Relaxed structures: Ba2TiTaO6

One point defect at a time was put into Ba2TiTaO6: O vacancy (next to 2 Ta); O interstitial. The perfect cell has 30 atoms. Its lattice was held, and the atoms relaxed.

A neutral O vacancy (next to 2 Ta) in Ba2TiTaO6 (P4/mmm), 30-atom cell, relaxed in PBEsol (VASP):
{"group": "P2/m", "cell": {"a": 5.712, "b": 8.088, "c": 9.031, "beta": 108.43}, "sites": [["Ba", "2l", 0.5, 0.2371, 0.5], ["Ba", "4o", 0.1665, 0.2377, 0.8335], ["O", "1a", 0, 0, 0], ["O", "1b", 0, 0.5, 0], ["O", "1d", 0.5, 0, 0], ["O", "2k", 0, 0.2524, 0.5], ["O", "2m", 0.1704, 0, 0.3335], ["O", "2m", 0.3329, 0, 0.6669], ["O", "2n", 0.1714, 0.5, 0.3353], ["O", "2n", 0.332, 0.5, 0.6705], ["O", "4o", 0.3364, 0.2541, 0.1642], ["Ta", "1f", 0, 0.5, 0.5], ["Ta", "2n", 0.3338, 0.5, 0.1674], ["Ti", "1c", 0, 0, 0.5], ["Ti", "2m", 0.3337, 0, 0.1664]]}

A neutral O interstitial in Ba2TiTaO6 (P4/mmm), 30-atom cell, relaxed in PBEsol (VASP):
{"group": "P2/m", "cell": {"a": 5.712, "b": 8.088, "c": 9.031, "beta": 108.43}, "sites": [["Ba", "2i", 0, 0.2512, 0], ["Ba", "4o", 0.362, 0.2694, 0.6748], ["O", "1f", 0, 0.5, 0.5], ["O", "1g", 0.5, 0, 0.5], ["O", "1h", 0.5, 0.5, 0.5], ["O", "2j", 0.5, 0.2517, 0], ["O", "2m", 0.1551, 0, 0.8535], ["O", "2m", 0.1694, 0, 0.5928], ["O", "2m", 0.3436, 0, 0.1712], ["O", "2n", 0.1728, 0.5, 0.8305], ["O", "2n", 0.3146, 0.5, 0.1604], ["O", "4o", 0.1528, 0.2469, 0.3401], ["Ta", "1d", 0.5, 0, 0], ["Ta", "2m", 0.1477, 0, 0.359], ["Ti", "1e", 0.5, 0.5, 0], ["Ti", "2n", 0.1511, 0.5, 0.3333]]}
